Relaxed structures: WMo

In WMo, every Mo atom was replaced by Nb or Ru. Each began in the structure of WMo, and the atoms and the lattice relaxed within its symmetry.

WNb (Cmmm), held on the lattice of WMo, relaxed in PBEsol (GPAW):
{"group": "Cmmm", "cell": {"a": 3.143, "b": 4.456, "c": 4.431}, "sites": [["Nb", "2a", 0, 0, 0], ["W", "2c", 0, 0.5, 0.5]]}
